Crystal record: Hf3TiNi4Ga2Bi2 (C2)

Hf3TiNi4Ga2Bi2 was modelled from Hf2Ni2GaBi (I-42d) by replacing 25% of the Hf by Ti in an ordered pattern.

Method
We optimised the atoms and lattice with plane-wave HSE06 in VASP, keeping the symmetry. For comparison we relaxed it with r2SCAN (VASP) and the machine-learned potential SevenNet-l3i5.

Computing times, on virtual CPUs of a shared Intel Xeon server
Method | k-points | One run
HSE06 (VASP) | 2×2×2 | 4.9 min on 16 CPUs
r2SCAN (VASP) | 6×6×6 | 6.9 min on 16 CPUs
SevenNet-l3i5 | n/a | under 1 s on 1 CPU
One run is the wall time to compute the 12-atom cell from scratch, at fixed geometry with those k-points, plus any analysis of its bands, orbitals and charges, which differs between methods. Semilocal runs correct the energies, forces and stresses of HSE06 (VASP) for a coarse k-mesh, and a single run's time leaves them out.

In a related crystal, the band gap still moved on a denser k-mesh. The properties listed below are for a state with no moment on Ni. Spin-orbit coupling is left out of the properties listed below, though the crystal holds Bi. The HSE06 k-mesh is coarse, which can put its gap about 0.1 eV off.

Structure
The crystal is monoclinic (C2). Its primitive cell in extended XYZ format, in Å:
12
Lattice="-2.9867 2.9674 5.9543 2.9867 -2.9674 5.9543 3.0069 2.9875 -5.9543" pbc="T T T"
Ni 1.474 1.572 4.49
Ni 1.527 -1.5 7.425
Ni 1.533 1.415 -1.464
Ni 1.48 4.488 1.471
Ga 0.01 2.977 2.991
Ga 0 0 0.004
Ti 0.01 2.977 5.82
Hf 0.01 2.977 0.107
Hf 0 0 9.043
Hf 0 0 2.879
Bi 2.997 0.01 2.958
Bi 0 0 5.956

Properties
Property | Method and value
Band gap (eV) | HSE06 gives 0.54, r2SCAN gives 0.45
Formation energy (eV/atom) | HSE06 gives −0.566, r2SCAN gives −0.522, SevenNet-l3i5 gives −0.444
Volume per atom (Å³) | HSE06 gives 17.71, r2SCAN gives 17.85, SevenNet-l3i5 gives 18.61
Bulk modulus (GPa) | SevenNet-l3i5 gives 122

In HSE06 the gap is direct; the valence edge is mainly Hf d and Ti d; the conduction edge is mainly Ni d and Hf d.

Stability
At 0 K, SevenNet-l3i5 finds no imaginary vibration at the zone centre. Its HSE06 energy of mixing from Hf2Ni2GaBi and Ti2Ni2GaBi in the I-42d structure is +7 meV/atom.